Cubic Ca6Mg17Mn6 from first principles

The starting structure is that of Sr6Mg23 (Fm-3m), with the Mg on one of its sites replaced by Mn, and Sr replaced by Ca.

Method
VASP relaxed the atoms and the lattice in PBE, with PBE PAW potentials (Mg, Ca_pv, Mn_pv), a 520 eV cutoff, Gaussian smearing of 0.1 eV and 3×3×3 k-points along the computed cell's own vectors. The spins are collinear and spin–orbit coupling is left out, so no moment has an orbital part. An atom's moment is the part within a sphere round it, so the atoms' moments needn't add up to the cell's. In a test, such moments on V to Ni lay typically 0.2 to 0.4 μB from measured ordered moments. In a test, a search of spin orders like the one below ended with antiparallel spins for three in four known antiferromagnets, and with parallel ones for seven in eight ferromagnets.

Computing times, on virtual CPUs of a shared server
Method | k-points | Work | Runs | Total CPU time
PBE (VASP) | 3×3×3 | 1 cell of 29 atoms, relaxed | 4 | 2 h
A total includes any relaxation, mostly from another method's geometry, and further runs for band edges, spin states, other properties or references, whose cells and meshes can differ.

The PBE formation energy is against the pure elements, each relaxed by the same method, and has no fitted corrections. In a test on known compounds, such values lay typically 0.05 eV per atom from measured enthalpies, and over 0.18 in one case of ten.

Results
Net spin moment of the 29-atom cell: PBE gives 22.54 μB
Formation energy: PBE gives 0.104 eV/atom
Volume: PBE gives 24.12 Å³ per atom

In PBE the state given has parallel spins, and no gap or one of under 0.1 eV. Its spins started with sizes of 4 μB on Mn. The crystal was first relaxed from a start with parallel spins, and two other patterns of signs were then tried at that geometry. The first state is the one given. The nearest other had antiparallel spins that don't cancel, with a net moment of 14.98 μB for this cell, and lay 22 meV per atom of Mn above it. An order that wasn't tried may lie lower. The relaxation kept the symmetry of the atoms and their starting spins. Any distortions of under 0.02 Å were then averaged out.

As the formation energy is positive, the crystal is unstable against its elements in this method.

Structure
The crystal is cubic, Fm-3m (No. 225), with a = 14.091 Å. These and the sites are of the conventional cell, and the computed one has 29 atoms.

Element | Site | Position | Spin moment in PBE (μB)
Mg | 4b | 0, 0, 1/2 | 0.03
Mg | 32f | 0.1226, 0.1226, 0.3774 | −0.02
Mg | 32f | 0.1692, 0.1692, 0.1692 | −0.02
Ca | 24e | 0, 0, 0.2080 | −0.06
Mn | 24d | 0, 1/4, 1/4 | 3.75